Hg3Mg3Se4S2 (Cm)

This crystal was derived from HgZnS2 (P3m1; itself made from ZnS by substitution) by replacing Zn by Mg, then replacing 66.7% of the S by Se in an ordered pattern.

Method
VASP relaxed the cell in PBEsol, with PBE PAW potentials (Mg, S, Se, Hg), a 450 eV cutoff, Gaussian smearing of 0.02 eV. That geometry also served for the hybrid HSE06@PBE (GPAW). A copy was also relaxed with the machine-learned potential MACE-MPA-0.

Computing times, on virtual CPUs of a shared server
Method | k-points | One run
PBEsol (VASP) | 4×4×4 | not given
r2SCAN (VASP) | 4×4×4 | not given
HSE06@PBE (GPAW) | 2×3×3 | 3.7 min on 4 CPUs
MACE-MPA-0 | n/a | under 1 s on 1 CPU
One run is the wall time to compute the 12-atom cell from scratch, at fixed geometry with those k-points, plus any analysis of its bands, orbitals and charges, which differs between methods.

Spin-orbit coupling is left out of the properties listed below, though the crystal holds Hg. The formation energy's elemental references include the S8 molecule.

Structure
The crystal is monoclinic (Cm). Its primitive cell in fractional coordinates:
a, b, c = 6.807, 7.318, 7.322 Å; α, β, γ = 119.98°, 90°, 90.01°
Se 0.6341 0 0.0031
Se 0.6341 0.3302 0.6635
Se 0.1118 0.3366 0.0034
Se 0.1118 0.6665 0.6633
S 0.6322 0.6705 0.3333
S 0.1124 0.9961 0.3333
Mg 0.0145 0.9996 0.0118
Mg 0.0145 0.3212 0.6549
Mg 0.9935 0.678 0.3333
Hg 0.5015 0.3435 0.0099
Hg 0.5015 0.6669 0.6567
Hg 0.4881 0.9911 0.3333

Properties
Band gap (eV): PBEsol gives 0.40, HSE06@PBE gives 1.30
Formation energy (eV/atom): PBEsol gives −0.723, MACE-MPA-0 gives −0.745
Volume per atom (Å³): PBEsol gives 26.33, MACE-MPA-0 gives 27.76
Bulk modulus (GPa): MACE-MPA-0 gives 46

In PBEsol the gap is direct in this ordered cell; the valence edge is mainly Se p, S p and Hg d.

Stability
At 0 K, MACE-MPA-0 finds no imaginary vibration in a supercell of 24 atoms.